Relaxed structures: VWRh6

In VWRh6, one V atom in 6 was replaced by Ti or Nb. All runs used one cell of 48 atoms, in which the atoms and the lattice relaxed.

VWRh6 (P-6m2), relaxed in PBEsol:
{"group": "P-6m2", "cell": {"a": 5.398, "c": 4.297}, "sites": [["Rh", "3j", 0.0014, 0.5007, 0], ["Rh", "3k", 0.1657, 0.3313, 0.5], ["V", "1a", 0, 0, 0], ["W", "1f", "2/3", "1/3", 0.5]]}

Ti substituting for V in VWRh6 (P-6m2), 1 in 6, relaxed in r2SCAN:
{"group": "P-62m", "cell": {"a": 9.403, "c": 8.64}, "sites": [["Rh", "3f", 0, 0.4992, 0], ["Rh", "3g", 0, 0.4995, 0.5], ["Rh", "6i", 0, 0.1674, 0.2522], ["Rh", "6j", 0.1672, 0.3357, 0], ["Rh", "6k", 0.1669, 0.3343, 0.5], ["Rh", "12l", 0.1676, 0.5015, 0.2504], ["Ti", "1a", 0, 0, 0], ["V", "1b", 0, 0, 0.5], ["V", "2c", "1/3", "2/3", 0], ["V", "2d", "1/3", "2/3", 0.5], ["W", "6i", 0, 0.6673, 0.2493]]}

Ti substituting for V in VWRh6 (P-6m2), 1 in 6, relaxed in PBEsol:
{"group": "P-62m", "cell": {"a": 9.355, "c": 8.608}, "sites": [["Rh", "3f", 0, 0.5009, 0], ["Rh", "3g", 0, 0.5007, 0.5], ["Rh", "6i", 0, 0.8326, 0.2521], ["Rh", "6j", 0.167, 0.8314, 0], ["Rh", "6k", 0.1666, 0.8324, 0.5], ["Rh", "12l", 0.1675, 0.6661, 0.2503], ["Ti", "1a", 0, 0, 0], ["V", "1b", 0, 0, 0.5], ["V", "2c", "1/3", "2/3", 0], ["V", "2d", "1/3", "2/3", 0.5], ["W", "6i", 0, 0.3327, 0.2495]]}

Nb substituting for V in VWRh6 (P-6m2), 1 in 6, relaxed in r2SCAN:
{"group": "P-62m", "cell": {"a": 9.414, "c": 8.647}, "sites": [["Nb", "1a", 0, 0, 0], ["Rh", "3f", 0, 0.4992, 0], ["Rh", "3g", 0, 0.4994, 0.5], ["Rh", "6i", 0, 0.1681, 0.2529], ["Rh", "6j", 0.1678, 0.3366, 0], ["Rh", "6k", 0.1673, 0.8325, 0.5], ["Rh", "12l", 0.1678, 0.5019, 0.2504], ["V", "1b", 0, 0, 0.5], ["V", "2c", "1/3", "2/3", 0], ["V", "2d", "1/3", "2/3", 0.5], ["W", "6i", 0, 0.6669, 0.2497]]}

Nb substituting for V in VWRh6 (P-6m2), 1 in 6, relaxed in PBEsol:
{"group": "P-62m", "cell": {"a": 9.366, "c": 8.615}, "sites": [["Nb", "1a", 0, 0, 0], ["Rh", "3f", 0, 0.5009, 0], ["Rh", "3g", 0, 0.5008, 0.5], ["Rh", "6i", 0, 0.8319, 0.2527], ["Rh", "6j", 0.1675, 0.8309, 0], ["Rh", "6k", 0.1671, 0.8325, 0.5], ["Rh", "12l", 0.1677, 0.6659, 0.2504], ["V", "1b", 0, 0, 0.5], ["V", "2c", "1/3", "2/3", 0], ["V", "2d", "1/3", "2/3", 0.5], ["W", "6i", 0, 0.3331, 0.2499]]}
